Relaxed structures: CuCoGaO4

In CuCoGaO4, one Co atom in 4 was replaced by Ge or Pb. All runs used one cell of 28 atoms, in which the atoms and the lattice relaxed.

Ge substituting for Co in CuCoGaO4 (Imma), 1 in 4, spin-polarized, not the ground state, relaxed in r2SCAN:
28
Lattice="-5.7854 0 0 0 -5.8725 0 0 0 8.4192" pbc="T T T"
Ga 0 -2.903 0.021
Ga 0 -0.033 0.021
O -4.365 -4.404 0.111
O -1.42 -4.404 0.111
O -4.446 -1.468 0.084
O -1.339 -1.468 0.084
Ge -2.893 -4.404 1.133
O 0 -2.884 1.979
O 0 -0.052 1.979
O -2.893 -5.863 2.138
O -2.893 -2.946 2.138
Cu -4.351 -1.468 2.098
Cu -1.434 -1.468 2.098
Co 0 -4.404 3.087
O -4.207 -1.468 4.095
O -1.578 -1.468 4.095
Ga -2.893 -5.866 4.214
O -4.218 -4.404 4.169
O -1.567 -4.404 4.169
Ga -2.893 -2.943 4.214
Co 0 -1.468 5.308
O -2.893 -5.777 6.168
O -2.893 -3.032 6.168
Cu -4.342 -4.404 6.294
Cu -1.444 -4.404 6.294
O 0 -5.762 6.517
O 0 -3.046 6.517
Co -2.893 -1.468 7.305

Ge substituting for Co in CuCoGaO4 (Imma), 1 in 4, spin-polarized, not the ground state, relaxed in PBEsol (doubtful):
28
Lattice="-5.7082 0 0 0 -5.839 0 0 0 8.5062" pbc="T T T"
Ga 0 -2.892 0.016
O -4.361 -1.46 0.015
O -1.347 -1.46 0.015
Ga 0 -0.028 0.016
O -4.314 -4.379 0.114
O -1.394 -4.379 0.114
Ge -2.854 -4.379 1.175
O 0 -2.879 1.99
O 0 -0.04 1.99
Cu -4.311 -1.46 2.132
Cu -1.397 -1.46 2.132
O -2.854 -2.906 2.18
O -2.854 -0.014 2.18
Co 0 -4.379 3.098
O -4.173 -4.379 4.196
O -1.535 -4.379 4.196
O -4.18 -1.46 4.217
O -1.528 -1.46 4.217
Ga -2.854 -5.833 4.251
Ga -2.854 -2.926 4.251
Co 0 -1.46 5.418
O -2.854 -5.742 6.273
O -2.854 -3.016 6.273
Cu -4.289 -4.379 6.355
Cu -1.419 -4.379 6.355
O 0 -5.739 6.541
O 0 -3.019 6.541
Co -2.854 -1.46 7.319

Ge substituting for Co in CuCoGaO4 (Imma), 1 in 4, spin-polarized, not the ground state, relaxed in r2SCAN+rVV10:
28
Lattice="-5.7711 0 0 0 -5.8589 0 0 0 8.3906" pbc="T T T"
Ga 0 -2.897 0.019
Ga 0 -0.033 0.019
O -4.355 -4.394 0.103
O -1.416 -4.394 0.103
O -4.433 -1.465 0.085
O -1.338 -1.465 0.085
Ge -2.886 -4.394 1.126
O 0 -2.879 1.972
O 0 -0.05 1.972
O -2.886 -5.85 2.131
O -2.886 -2.939 2.131
Cu -4.342 -1.465 2.092
Cu -1.429 -1.465 2.092
Co 0 -4.394 3.08
O -4.199 -1.465 4.081
O -1.572 -1.465 4.081
Ga -2.886 -5.853 4.2
O -4.208 -4.394 4.16
O -1.564 -4.394 4.16
Ga -2.886 -2.935 4.2
Co 0 -1.465 5.29
O -2.886 -5.766 6.15
O -2.886 -3.022 6.15
Cu -4.331 -4.394 6.273
Cu -1.44 -4.394 6.273
O 0 -5.752 6.491
O 0 -3.037 6.491
Co -2.886 -1.465 7.282

Pb substituting for Co in CuCoGaO4 (Imma), 1 in 4, spin-polarized, not the ground state, relaxed in r2SCAN:
28
Lattice="-5.8435 0 0 0 -5.9185 0 0 0 8.6145" pbc="T T T"
Pb -2.922 -4.439 1.159
O 0 -2.897 1.954
O 0 -0.063 1.954
Cu -4.445 -1.48 2.229
Cu -1.399 -1.48 2.229
O -2.922 -2.733 2.421
O -2.922 -0.226 2.421
Co 0 -4.439 3.199
O -4.251 -4.439 4.358
O -1.593 -4.439 4.358
Ga -2.922 -2.939 4.397
O -4.274 -1.48 4.376
O -1.57 -1.48 4.376
Ga -2.922 -0.021 4.397
Co 0 -1.48 5.461
O -2.922 -5.828 6.346
O -2.922 -3.05 6.346
Cu -4.412 -4.439 6.398
Cu -1.432 -4.439 6.398
O 0 -5.853 6.559
O 0 -3.025 6.559
Co -2.922 -1.48 7.441
O -4.565 -4.439 8.412
O -1.278 -4.439 8.412
Ga 0 -2.902 8.553
O -4.488 -1.48 8.589
O -1.355 -1.48 8.589
Ga 0 -0.058 8.553

Pb substituting for Co in CuCoGaO4 (Imma), 1 in 4, spin-polarized, not the ground state, relaxed in r2SCAN+rVV10:
28
Lattice="-5.8266 0 0 0 -5.9039 0 0 0 8.5835" pbc="T T T"
Pb -2.913 -4.428 1.155
O 0 -2.893 1.948
O 0 -0.059 1.948
Cu -4.434 -1.476 2.219
Cu -1.393 -1.476 2.219
O -2.913 -2.727 2.409
O -2.913 -0.225 2.409
Co 0 -4.428 3.188
O -4.239 -4.428 4.341
O -1.587 -4.428 4.341
Ga -2.913 -2.931 4.38
O -4.263 -1.476 4.354
O -1.564 -1.476 4.354
Ga -2.913 -0.021 4.38
Co 0 -1.476 5.441
O -2.913 -5.815 6.326
O -2.913 -3.041 6.326
Cu -4.4 -4.428 6.374
Cu -1.427 -4.428 6.374
O 0 -5.84 6.537
O 0 -3.016 6.537
Co -2.913 -1.476 7.415
O -4.55 -4.428 8.382
O -1.277 -4.428 8.382
Ga 0 -2.895 8.524
Ga 0 -0.057 8.524
O -4.472 -1.476 8.567
O -1.355 -1.476 8.567
